Relaxed structures: GaAlO3

One point defect at a time was put into GaAlO3: Ga-on-Al antisite; Ga interstitial. The perfect cell has 30 atoms. Its lattice was held, and the atoms relaxed.

A neutral Ga-on-Al antisite in GaAlO3 (Cc), 30-atom cell, relaxed in r2SCAN:
30
Lattice="-4.8779 -2.7976 -4.9614 0.0395 5.5952 -5 4.957 -2.7976 -5.0387" pbc="T T T"
O 0.149 -1.348 -12.511
O 2.206 -0.639 -10.463
O -2.077 -0.704 -10.359
O 2.843 2.083 -10.391
O -2.724 2.151 -10.361
O 0.115 -4.323 -10.097
O 0.126 1.281 -10.046
Al 1.726 0.897 -9.667
Ga -1.528 0.931 -9.6
O 2.178 0.652 -7.964
O -2.749 -2.101 -7.936
O 2.824 -2.065 -7.885
O -2.801 3.465 -7.91
O 2.876 3.5 -7.906
O -2.066 0.74 -7.834
O 0.097 -1.293 -7.522
Al 1.697 -0.882 -7.167
Ga 3.372 1.855 -7.15
Ga -1.562 -0.921 -7.099
Al -3.218 1.904 -7.125
O 2.16 -0.633 -5.465
O -2.12 -0.712 -5.339
O 0.076 1.292 -5.047
Ga 3.337 -1.855 -4.669
Al 1.68 0.911 -4.678
Al -3.25 -1.889 -4.623
Ga -1.582 0.94 -4.61
O -0.022 -1.393 -2.636
Ga 1.604 -0.914 -2.158
Ga -1.641 -0.929 -2.117

A neutral Ga-on-Al antisite in GaAlO3 (Cc), 30-atom cell, relaxed in PBEsol:
30
Lattice="-4.8887 -2.8074 -4.9755 0.0355 5.6149 -5.0103 4.9597 -2.8074 -5.045" pbc="T T T"
O 0.138 -1.354 -12.553
O 2.2 -0.645 -10.476
O -2.087 -0.709 -10.379
O 2.84 2.09 -10.407
O -2.739 2.154 -10.377
O 0.106 -4.334 -10.13
O 0.117 1.289 -10.084
Al 1.718 0.898 -9.681
Ga -1.535 0.93 -9.62
O 2.173 0.658 -7.971
O -2.761 -2.105 -7.947
O 2.823 -2.071 -7.897
O -2.809 3.481 -7.921
O 2.873 3.515 -7.915
O -2.075 0.743 -7.849
O 0.09 -1.302 -7.555
Al 1.69 -0.883 -7.175
Ga 3.374 1.865 -7.16
Ga -1.567 -0.921 -7.114
Al -3.23 1.913 -7.138
O 2.157 -0.64 -5.467
O -2.126 -0.716 -5.35
O 0.072 1.298 -5.075
Ga 3.34 -1.864 -4.672
Al 1.676 0.91 -4.681
Al -3.261 -1.898 -4.63
Ga -1.584 0.939 -4.62
O -0.023 -1.399 -2.661
Ga 1.6 -0.914 -2.155
Ga -1.639 -0.928 -2.12

A neutral Ga interstitial in GaAlO3 (Cc), 30-atom cell, relaxed in r2SCAN:
31
Lattice="-4.8779 -2.7976 -4.9614 0.0395 5.5952 -5 4.957 -2.7976 -5.0387" pbc="T T T"
O 0.153 -1.281 -12.561
O 2.297 -0.556 -10.549
O -2.729 2.177 -10.466
O -2.222 -0.632 -10.417
O 2.85 2.089 -10.402
O 0.112 1.236 -10.081
O 0.112 -4.297 -9.933
Al 1.725 0.911 -9.699
Ga -1.565 0.952 -9.656
Ga 0.119 -2.141 -9.648
O 2.148 0.648 -7.988
O -2.721 3.457 -7.959
O -2.763 -2.124 -7.944
O -2.068 0.732 -7.878
O 2.848 3.535 -7.891
O 2.871 -2.043 -7.84
O 0.095 -1.397 -7.454
Al 1.708 -0.878 -7.16
Al -3.191 1.927 -7.174
Ga 3.349 1.865 -7.168
Ga -1.588 -0.908 -7.108
O 2.138 -0.621 -5.464
O -2.152 -0.693 -5.362
O 0.039 1.252 -5.095
Ga 3.266 -1.879 -4.664
Al 1.635 0.925 -4.684
Al -3.201 -1.922 -4.644
Ga -1.611 0.964 -4.599
O 0.072 -1.318 -2.574
Al 1.661 -0.891 -2.204
Ga -1.578 -0.939 -2.127

A neutral Ga interstitial in GaAlO3 (Cc), 30-atom cell, relaxed in PBEsol:
31
Lattice="-4.8887 -2.8074 -4.9755 0.0355 5.6149 -5.0103 4.9597 -2.8074 -5.045" pbc="T T T"
O 0.134 -1.355 -12.539
O 2.259 -0.596 -10.527
O -2.765 2.168 -10.481
O -2.17 -0.664 -10.408
O 2.866 2.078 -10.417
O 0.107 1.255 -10.132
O 0.103 -4.284 -9.978
Ga 0.094 -2.1 -9.717
Al 1.715 0.913 -9.711
Ga -1.566 0.966 -9.666
O -2.765 -2.131 -7.957
O 2.133 0.662 -7.993
O -2.759 3.459 -7.96
O 2.832 -2.059 -7.88
O -2.07 0.742 -7.883
O 2.849 3.552 -7.895
O 0.088 -1.393 -7.488
Al 1.701 -0.872 -7.168
Al -3.213 1.92 -7.17
Ga 3.341 1.881 -7.186
Ga -1.595 -0.906 -7.115
O 2.163 -0.617 -5.472
O -2.159 -0.693 -5.356
O 0.06 1.294 -5.155
Ga 3.276 -1.898 -4.668
Al 1.641 0.925 -4.683
Al -3.22 -1.934 -4.648
Ga -1.571 0.961 -4.609
O 0.061 -1.295 -2.646
Al 1.649 -0.889 -2.208
Ga -1.59 -0.943 -2.145
